Crystal record: Sc6Zn6In2Sn (C2/m)

This crystal was derived from Sc2Zn2Sn (Cmmm) by replacing 66.7% of the Sn by Si in an ordered pattern, then replacing Si by In.

r2SCAN: meta-GGA DFT (VASP), gave the structure
PBEsol: plane-wave DFT (VASP), relaxed for itself
SevenNet-l3i5: machine-learned potential, relaxed for itself

Computing times, on virtual CPUs of a shared Intel Xeon server
Method | k-points | One run
r2SCAN (VASP) | 6×5×5 | 6 min on 16 CPUs
PBEsol (VASP) | 6×5×5 | 3.3 min on 8 CPUs
SevenNet-l3i5 | n/a | under 1 s on 1 CPU
One run is the wall time to compute the 15-atom cell from scratch, at fixed geometry with those k-points, plus any analysis of its bands, orbitals and charges, which differs between methods.

The density of states is a broadened average over interpolated bands, and can be 20% or more from the value at the Fermi level itself.

Property | Method and value
Formation energy (eV/atom) | r2SCAN gives −0.478, PBEsol gives −0.452, SevenNet-l3i5 gives −0.447
Volume per atom (Å³) | r2SCAN gives 19.25, PBEsol gives 18.69, SevenNet-l3i5 gives 19.31
Bulk modulus (GPa) | SevenNet-l3i5 gives 74
Density of states within 0.4 eV of E_F (states/eV per atom) | r2SCAN gives 0.74, PBEsol gives 0.80

It has no band gap in r2SCAN, and the states at the Fermi level are mainly Sc d.

At 0 K, SevenNet-l3i5 finds no imaginary vibration in a supercell of 30 atoms.

The crystal is monoclinic (C2/m). Its primitive cell in extended XYZ format, in Å:
15
Lattice="-4.2927 0 3.2916 2.1489 -6.8033 3.295 2.1489 6.8033 3.295" pbc="T T T"
Sc 0.003 1.661 6.588
Sc 2.141 -5.138 3.294
Sc 0.01 1.666 3.295
Sc 0.003 -1.661 6.588
Sc 2.141 5.138 3.294
Sc 0.01 -1.666 3.295
Zn -2.142 -2.77 4.944
Zn 2.15 -2.786 4.942
Zn 0 4.033 4.936
Zn -2.142 2.77 4.944
Zn 2.15 2.786 4.942
Zn 0 -4.033 4.936
In -2.147 0 4.905
In -2.144 0 1.681
Sn 2.15 0 4.942